Crystal record: C4H8N3O4As (P1)

This crystal was derived from C4H8N3O4P (P1) by replacing P by As.

How was it computed?
We optimised the atoms and lattice with plane-wave HSE06+D3 in VASP. For comparison we relaxed it with r2SCAN+D3(BJ) (our DFT code).

Computing times, on virtual CPUs of a shared AMD EPYC server
Method | k-points | One run
HSE06+D3 (VASP) | 3×2×2 | not given
r2SCAN+D3(BJ) (our DFT code) | 5×3×3 | 60 s on 1 CPU
r2SCAN (GPAW) | 5×3×3 | not given
TASK (VASP) | 5×3×3 | not given
B3PW91 (VASP) | 3×2×2 | not given
RPA@r2SCAN (VASP) | n/a | not given
HSE06+BSE (VASP) | 7×5×5 | not given
One run is the wall time to compute the 20-atom cell from scratch, at fixed geometry with those k-points, plus any analysis of its bands, orbitals and charges, which differs between methods. Semilocal runs correct the energies, forces and stresses of HSE06+D3 (VASP) for a coarse k-mesh, and a single run's time leaves them out. The time of a method with +BSE in its name includes its semilocal bands and screening, but not the run whose gap it borrows. The RPA's time for a cell covers about twenty starts of its program, on the primitive cell and several k-meshes, which count as one run.

The formation energy's elemental references include diamond-cubic C. HSE06+D3 (VASP): In tests on layered crystals, this functional mostly had a layer's own lattice within 1%, but put the layers 2 to 3% too far apart. The HSE06+D3 k-mesh is coarse, which can put its gap about 0.1 eV off.

Where are the atoms?
The crystal is triclinic (P1). Its primitive cell in extended XYZ format, in Å:
20
Lattice="4.5844 0.0136 0.0449 -0.9566 6.353 0.046 -0.0782 -0.3063 6.7319" pbc="T T T"
H 0.193 4.893 5.249
H 2.556 1.737 6.318
H 4.071 0.759 4.787
H 4.063 1.323 3.13
H 2.542 3.013 2.277
H 0.866 4.754 2.966
H 1.766 0.592 1.443
H 2.841 4.932 1.038
C 1.266 3.283 5.921
C 2.733 2.266 4.301
C 2.222 3.13 3.299
C 1.301 4.05 3.667
N 0.854 4.137 4.937
N 2.234 2.378 5.554
N 3.669 1.38 4.059
O 0.898 3.637 0.33
O 0.887 0.236 1.839
O -0.703 6.067 5.845
O 3.06 1.069 0.878
As 3.334 6.304 0.7

What does the calculation predict?
Property | Method and value
Band gap (eV) | HSE06+D3 gives 4.64, r2SCAN+D3(BJ) gives 3.73
Formation energy (eV/atom) | r2SCAN+D3(BJ) gives −0.544
Volume per atom (Å³) | HSE06+D3 gives 9.81, r2SCAN+D3(BJ) gives 9.60

In HSE06+D3 the gap is indirect; the conduction edge is mainly C p and N p. The machine-learned potential MACE-MPA-0+D3(BJ) has no result, as it relaxes the crystal to another structure. Excitons were added by the Bethe-Salpeter equation (HSE06+BSE, in VASP), on PBEsol bands moved rigidly to the gap of HSE06+D3. In tests, such excitons' binding energies lay up to 35% above those of published calculations. The ions are held still. In a polar crystal their screening weakens the real binding, at times severalfold if it is well under 1 eV. The equation's k-mesh and limited bands can put its refractive index 5% off, or 10% near the absorption edge. HSE06's gap is often 1 to 3 eV too narrow in a wide-gap crystal, and about 1 eV in a thin film, which puts the excitons too low by as much, and an index up to 15% too high. In HSE06+BSE, the lowest direct exciton's binding energy is 1.81 eV, the lowest bright exciton's energy is 3.12 eV and the mean refractive index at 589 nm is 1.84. The binding energy counts from the smallest direct gap, and that exciton is dark or weak.

What is known of its stability?
At 0 K, rVV10 in the program VASP finds no imaginary vibration at the zone centre. The RPA's numerical error is about 5 meV per atom in a crystal with a clear gap and 15 in one without, or at times three times that, so it doesn't resolve smaller differences. In RPA@r2SCAN (VASP), at the HSE06+D3 geometry, this crystal's formation energy from the elements is −0.460 eV/atom.